Crystal record: SiGe5 (P21)

This crystal was derived from SnGe5 (P21; itself made from Ge by substitution) by replacing Sn by Si.

We optimised the atoms and lattice with plane-wave PBEsol in VASP, keeping the symmetry. We then ran the hybrid PBE0@PBE (GPAW) on the result. For comparison we relaxed it with the machine-learned potential PET-MAD-S 1.6.

Computing times, on virtual CPUs of a shared server
Method | k-points | One run
PBEsol (VASP) | 4×4×4 | not given
PBE0@PBE (GPAW) | 3×2×2 | 52 s on 2 CPUs
PET-MAD-S 1.6 | n/a | under 1 s on 1 CPU
One run is the wall time to compute the 12-atom cell from scratch, at fixed geometry with those k-points, plus any analysis of its bands, orbitals and charges, which differs between methods.

The PBE0@PBE k-mesh misses a band edge, which was reached by a step of 0.46 eV along the PBEsol bands. In PBEsol, the conduction edge lies off the points of symmetry and was only roughly located, which at times puts the electron mass 10% or more off. In PBEsol, the valence edge lies off the points of symmetry and was only roughly located, which at times puts the hole mass 10% or more off.

The crystal is monoclinic (P21). Its primitive cell in extended XYZ format, in Å:
12
Lattice="5.8772 0 -0.0096 0 5.8686 0 -0.0115 0 6.9348" pbc="T T T"
Ge 4.904 0.52 4.329
Ge 0.962 3.454 2.596
Ge 2.011 2.459 6.077
Ge 3.855 5.393 0.849
Ge 5.416 2.16 6.121
Ge 5.174 3.93 4.363
Ge 2.432 0.723 4.342
Ge 0.45 5.094 0.804
Ge 3.433 3.657 2.583
Ge 0.692 0.996 2.562
Si 3.656 1.945 0.855
Si 2.21 4.88 6.07

Property | Method and value
Band gap (eV) | PBEsol gives 0.51, PBE0@PBE gives 1.66
Formation energy (eV/atom) | PBEsol gives 0.119, PET-MAD-S 1.6 gives 0.222
Volume per atom (Å³) | PBEsol gives 19.93, PET-MAD-S 1.6 gives 20.36
Bulk modulus (GPa) | PET-MAD-S 1.6 gives 60
Harmonic-mean electron mass (m_e) | PBEsol gives 0.109
Harmonic-mean hole mass (m_e) | PBEsol gives 0.26

In PBEsol the gap is indirect; the valence edge is mainly Ge p; the conduction edge is mainly Ge s and Ge p. The tight-binding model GFN1-xTB disagrees on the volume per atom, giving 22.00 Å³.

At 0 K, PET-MAD-S 1.6 finds no imaginary vibration at the zone centre. In PBEsol it is unstable against its elements.